Relaxed structures: Fe2AgAl3

In Fe2AgAl3, a fraction x of the Fe atoms was replaced by Mn. Every composition used one cell of 12 atoms with 4 of these sites, and the atoms and the lattice relaxed.

Fe2AgAl3 (P4/mmm), spin-polarized, relaxed in N12 (VASP):
{"group": "P4/mmm", "cell": {"a": 2.848, "c": 9.635}, "sites": [["Ag", "1a", 0, 0, 0], ["Al", "1d", 0.5, 0.5, 0.5], ["Al", "2h", 0.5, 0.5, 0.2144], ["Fe", "2g", 0, 0, 0.3524]]}

Fe2AgAl3 (P4/mmm), spin-polarized, relaxed in r2SCAN (our DFT code):
{"group": "P4/mmm", "cell": {"a": 2.872, "c": 9.486}, "sites": [["Ag", "1a", 0, 0, 0], ["Al", "1d", 0.5, 0.5, 0.5], ["Al", "2h", 0.5, 0.5, 0.2083], ["Fe", "2g", 0, 0, 0.3495]]}

MnFe3Ag2Al6 (I4mm), spin-polarized, relaxed in r2SCAN (our DFT code) (doubtful):
{"group": "I4mm", "cell": {"a": 4.066, "c": 20.04}, "sites": [["Ag", "2a", 0, 0, 0.4933], ["Ag", "2a", 0, 0, 0.9947], ["Al", "4b", 0, 0.5, 0.0927], ["Al", "4b", 0, 0.5, 0.2607], ["Al", "4b", 0, 0.5, 0.3967], ["Fe", "2a", 0, 0, 0.3297], ["Fe", "2a", 0, 0, 0.6747], ["Fe", "2a", 0, 0, 0.8308], ["Mn", "2a", 0, 0, 0.1764]]}

MnFeAgAl3 (I4/mmm), spin-polarized, relaxed in N12 (VASP):
{"group": "I4/mmm", "cell": {"a": 4.052, "c": 19.418}, "sites": [["Ag", "2a", 0, 0, 0], ["Ag", "2b", 0, 0, 0.5], ["Al", "4d", 0, 0.5, 0.25], ["Al", "8g", 0, 0.5, 0.1054], ["Fe", "4e", 0, 0, 0.3235], ["Mn", "4e", 0, 0, 0.1768]]}

MnFeAgAl3 (I4/mmm), spin-polarized, relaxed in HSE06 (our DFT code) (doubtful):
{"group": "I4/mmm", "cell": {"a": 4.214, "c": 19.899}, "sites": [["Ag", "2a", 0, 0, 0], ["Ag", "2b", 0, 0, 0.5], ["Al", "4d", 0, 0.5, 0.25], ["Al", "8g", 0, 0.5, 0.0961], ["Fe", "4e", 0, 0, 0.3261], ["Mn", "4e", 0, 0, 0.1745]]}

Mn2AgAl3 (P4/mmm), spin-polarized, relaxed in PBEsol (our DFT code):
{"group": "P4/mmm", "cell": {"a": 2.767, "c": 10.77}, "sites": [["Ag", "1a", 0, 0, 0], ["Al", "1d", 0.5, 0.5, 0.5], ["Al", "2h", 0.5, 0.5, 0.1939], ["Mn", "2g", 0, 0, 0.3455]]}

Mn2AgAl3 (P4/mmm), spin-polarized, relaxed in HSE06 (our DFT code) (doubtful):
{"group": "P4/mmm", "cell": {"a": 2.851, "c": 11.409}, "sites": [["Ag", "1a", 0, 0, 0], ["Al", "1d", 0.5, 0.5, 0.5], ["Al", "2h", 0.5, 0.5, 0.1784], ["Mn", "2g", 0, 0, 0.3349]]}
